Relaxed structures: Ti5Co6Ni

Films of Ti5Co6Ni with (001) faces were cut to different thicknesses. Each has the bulk's composition, and bare surfaces. Indices refer to the conventional cell of the ordered crystal (Immm). On the cubic axes of the simpler crystal in which Ti and Ni aren't told apart, (001) is of the type {110}. The in-plane lattice was held at the bulk's, and all atoms relaxed.

The (001) surface of Ti5Co6Ni (Immm), 5.9 Å film, relaxed in r2SCAN:
12
Lattice="6.225 0 0 0 3.9873 0 0 0 17.2208" pbc="T T F"
Ti 3.113 0 6.405
Co 1.646 1.994 6.795
Co 4.579 1.994 6.795
Ti 0 0 6.912
Co 1.72 0 8.61
Co 4.505 0 8.61
Ni 0 1.994 8.61
Ti 3.113 1.994 8.61
Ti 0 0 10.308
Co 1.646 1.994 10.426
Co 4.579 1.994 10.426
Ti 3.113 0 10.815

The (001) surface of Ti5Co6Ni (Immm), 5.9 Å film, relaxed in PBEsol:
12
Lattice="6.1732 0 0 0 3.9739 0 0 0 17.2208" pbc="T T F"
Ti 3.087 0 6.425
Co 1.628 1.987 6.794
Co 4.545 1.987 6.794
Ti 0 0 6.914
Co 1.703 0 8.61
Co 4.47 0 8.61
Ni 0 1.987 8.61
Ti 3.087 1.987 8.61
Ti 0 0 10.307
Co 1.628 1.987 10.426
Co 4.545 1.987 10.426
Ti 3.087 0 10.796

The (001) surface of Ti5Co6Ni (Immm), 11.8 Å film, relaxed in r2SCAN:
24
Lattice="6.225 0 0 0 3.9873 0 0 0 23.1375" pbc="T T F"
Ti 3.113 0 6.361
Co 1.636 1.994 6.794
Co 4.589 1.994 6.794
Ti 0 0 6.91
Ti 3.113 1.994 8.549
Co 1.733 0 8.603
Co 4.492 0 8.603
Ni 0 1.994 8.65
Ti 0 0 10.299
Co 1.643 1.994 10.604
Co 4.582 1.994 10.604
Ti 3.113 0 10.698
Ti 0 1.994 12.439
Co 1.469 0 12.533
Co 4.756 0 12.533
Ti 3.113 1.994 12.839
Ni 3.113 0 14.487
Co 1.379 1.994 14.534
Co 4.846 1.994 14.534
Ti 0 0 14.588
Ti 3.113 1.994 16.227
Co 1.476 0 16.344
Co 4.749 0 16.344
Ti 0 1.994 16.776

The (001) surface of Ti5Co6Ni (Immm), 11.8 Å film, relaxed in PBEsol:
24
Lattice="6.1732 0 0 0 3.9739 0 0 0 23.1375" pbc="T T F"
Ti 3.087 0 6.398
Co 1.618 1.987 6.805
Co 4.555 1.987 6.805
Ti 0 0 6.923
Co 1.715 0 8.604
Co 4.458 0 8.604
Ti 3.087 1.987 8.567
Ni 0 1.987 8.664
Ti 0 0 10.308
Co 1.625 1.987 10.608
Co 4.548 1.987 10.608
Ti 3.087 0 10.699
Ti 0 1.987 12.438
Co 1.461 0 12.529
Co 4.712 0 12.529
Ti 3.087 1.987 12.83
Ni 3.087 0 14.473
Co 1.372 1.987 14.534
Co 4.802 1.987 14.534
Ti 0 0 14.57
Ti 3.087 1.987 16.214
Co 1.469 0 16.333
Co 4.705 0 16.333
Ti 0 1.987 16.74

The (001) surface of Ti5Co6Ni (Immm), 17.8 Å film, relaxed in r2SCAN:
36
Lattice="6.225 0 0 0 3.9873 0 0 0 29.0541" pbc="T T F"
Ti 3.113 0 6.351
Co 1.631 1.994 6.786
Co 4.594 1.994 6.786
Ti 0 0 6.892
Ti 3.113 1.994 8.534
Co 1.734 0 8.591
Co 4.491 0 8.591
Ni 0 1.994 8.651
Ti 0 0 10.279
Co 1.655 1.994 10.597
Co 4.57 1.994 10.597
Ti 3.113 0 10.682
Ti 0 1.994 12.404
Co 1.467 0 12.529
Co 4.758 0 12.529
Ti 3.113 1.994 12.84
Ti 0 0 14.527
Ni 3.113 0 14.527
Co 1.364 1.994 14.527
Co 4.861 1.994 14.527
Ti 3.113 1.994 16.214
Co 1.467 0 16.526
Co 4.758 0 16.526
Ti 0 1.994 16.65
Ti 3.113 0 18.372
Co 1.655 1.994 18.457
Co 4.57 1.994 18.457
Ti 0 0 18.776
Ni 0 1.994 20.403
Co 1.734 0 20.463
Co 4.491 0 20.463
Ti 3.113 1.994 20.52
Ti 0 0 22.163
Co 1.631 1.994 22.268
Co 4.594 1.994 22.268
Ti 3.113 0 22.704

The (001) surface of Ti5Co6Ni (Immm), 17.8 Å film, relaxed in PBEsol:
36
Lattice="6.1732 0 0 0 3.9739 0 0 0 29.0541" pbc="T T F"
Ti 3.087 0 6.399
Co 1.613 1.987 6.809
Co 4.561 1.987 6.809
Ti 0 0 6.915
Co 1.715 0 8.603
Co 4.458 0 8.603
Ti 3.087 1.987 8.565
Ni 0 1.987 8.679
Ti 0 0 10.3
Co 1.639 1.987 10.613
Co 4.534 1.987 10.613
Ti 3.087 0 10.695
Ti 0 1.987 12.414
Co 1.46 0 12.537
Co 4.713 0 12.537
Ti 3.087 1.987 12.84
Ti 0 0 14.527
Ni 3.087 0 14.527
Co 1.356 1.987 14.527
Co 4.817 1.987 14.527
Ti 3.087 1.987 16.214
Co 1.46 0 16.517
Co 4.713 0 16.517
Ti 0 1.987 16.64
Ti 3.087 0 18.359
Co 1.639 1.987 18.441
Co 4.534 1.987 18.441
Ti 0 0 18.754
Ni 0 1.987 20.376
Co 1.715 0 20.451
Co 4.458 0 20.451
Ti 3.087 1.987 20.489
Ti 0 0 22.139
Co 1.613 1.987 22.245
Co 4.561 1.987 22.245
Ti 3.087 0 22.655
